Relaxed structures: Sn3S2Se4

Sheets with different numbers of (001) layers were taken from layered Sn3S2Se4, stacked as in the bulk. Indices refer to the conventional cell of the ordered crystal (C2/m). On the hexagonal axes of the simpler crystal in which S and Se aren't told apart, (001) is of the type {0001}. Each sheet stands free in vacuum, and its atoms and in-plane lattice relaxed.

Sn3S2Se4 (C2/m), relaxed in r2SCAN+D3(BJ) (our DFT code):
{"group": "C2/m", "cell": {"a": 6.527, "b": 11.305, "c": 6.166, "beta": 90.33}, "sites": [["S", "4i", 0.1683, 0.5, 0.2332], ["Se", "8j", 0.1677, 0.1669, 0.2573], ["Sn", "2a", 0, 0, 0], ["Sn", "4g", 0, 0.337, 0]]}

Sn3S2Se4 (C2/m), relaxed in PBE+D3(BJ) (GPAW):
{"group": "C2/m", "cell": {"a": 6.54, "b": 11.328, "c": 5.951, "beta": 90.25}, "sites": [["S", "4i", 0.1678, 0.5, 0.2443], ["Se", "8j", 0.1676, 0.1667, 0.2697], ["Sn", "2a", 0, 0, 0], ["Sn", "4g", 0, 0.3371, 0]]}

Sn3S2Se4 (C2/m), relaxed in LDA (CP2K):
{"group": "C2/m", "cell": {"a": 6.493, "b": 11.241, "c": 5.834, "beta": 90.31}, "sites": [["S", "4i", 0.1678, 0.5, 0.2462], ["Se", "8j", 0.1678, 0.1667, 0.271], ["Sn", "2a", 0, 0, 0], ["Sn", "4g", 0, 0.3368, 0]]}

A sheet of Sn3S2Se4 (C2/m), 1 layer, relaxed in r2SCAN+D3(BJ) (our DFT code):
9
Lattice="6.5192 -0.0001 0 -3.2593 5.646 0 0 0 16.2125" pbc="T T F"
Se 4.342 0.007 6.514
Se -2.165 3.764 6.514
S 1.083 1.876 6.672
Sn 0 0 8.106
Sn 3.226 1.901 8.106
Sn 0.034 3.745 8.106
S 2.177 3.77 9.54
Se 5.424 1.882 9.698
Se -1.082 5.639 9.698

A sheet of Sn3S2Se4 (C2/m), 1 layer, relaxed in PBE+D3(BJ) (GPAW):
9
Lattice="6.5184 -0.0002 0 -3.2589 5.6453 0 0 0 16.2125" pbc="T T F"
Se 4.341 0.008 6.491
Se -2.164 3.764 6.491
S 1.083 1.875 6.653
Sn 0 0 8.106
Sn 3.226 1.901 8.106
Sn 0.034 3.744 8.106
S 2.177 3.77 9.56
Se 5.423 1.881 9.721
Se -1.082 5.637 9.721

A sheet of Sn3S2Se4 (C2/m), 1 layer, relaxed in LDA (CP2K):
9
Lattice="6.4405 -0.0003 0 -3.2201 5.5777 0 0 0 16.2125" pbc="T T F"
Se 4.29 0.007 6.518
Se -2.138 3.719 6.518
S 1.07 1.853 6.671
Sn 0 0 8.106
Sn 3.19 1.877 8.106
Sn 0.031 3.701 8.106
S 2.151 3.725 9.541
Se 5.359 1.859 9.695
Se -1.069 5.57 9.695

A sheet of Sn3S2Se4 (C2/m), 2 layers, relaxed in r2SCAN+D3(BJ) (our DFT code):
18
Lattice="6.5229 -0.0002 0 -3.2612 5.6492 0 0 0 22.1759" pbc="T T F"
Se 4.346 0.01 6.407
Se -2.164 3.769 6.407
S 1.087 1.882 6.562
Sn 0.001 0.002 7.995
Sn 3.229 1.907 7.998
Sn 0.037 3.75 7.998
S 2.179 3.774 9.435
Se 2.177 -0.001 9.586
Se -1.089 1.885 9.586
Se 4.338 3.742 12.59
Se 1.072 5.627 12.59
S 1.07 1.853 12.741
Sn 3.211 1.877 14.178
Sn 0.02 3.719 14.178
Sn 3.247 5.624 14.181
S 2.162 3.745 15.614
Se 5.413 1.858 15.769
Se -1.097 5.617 15.769

A sheet of Sn3S2Se4 (C2/m), 2 layers, relaxed in PBE+D3(BJ) (GPAW):
18
Lattice="6.5282 0 0 -3.2637 5.6539 0 0 0 22.1759" pbc="T T F"
Se 4.348 0.009 6.486
Se -2.166 3.77 6.486
S 1.088 1.884 6.643
Sn 0.001 0.001 8.093
Sn 3.231 1.909 8.098
Sn 0.038 3.753 8.098
S 2.18 3.776 9.552
Se 2.176 0 9.706
Se -1.088 1.885 9.706
Se 4.34 3.747 12.47
Se 1.075 5.632 12.47
S 1.072 1.856 12.624
Sn 3.214 1.879 14.078
Sn 0.02 3.722 14.078
Sn 3.251 5.63 14.083
S 2.164 3.747 15.533
Se 5.418 1.861 15.69
Se -1.097 5.622 15.69

A sheet of Sn3S2Se4 (C2/m), 2 layers, relaxed in LDA (CP2K):
18
Lattice="6.4685 0.0008 0 -3.2332 5.6025 0 0 0 22.1759" pbc="T T F"
Se 4.309 0.01 6.601
Se -2.146 3.736 6.601
S 1.079 1.869 6.751
Sn 0.001 0.001 8.178
Sn 3.205 1.892 8.186
Sn 0.036 3.722 8.186
S 2.161 3.742 9.623
Se 2.155 0.002 9.768
Se -1.076 1.868 9.768
Se 4.299 3.713 12.408
Se 1.067 5.579 12.408
S 1.062 1.839 12.553
Sn 3.186 1.859 13.99
Sn 0.017 3.689 13.99
Sn 3.222 5.58 13.997
S 2.143 3.712 15.425
Se 5.368 1.845 15.575
Se -1.086 5.571 15.575
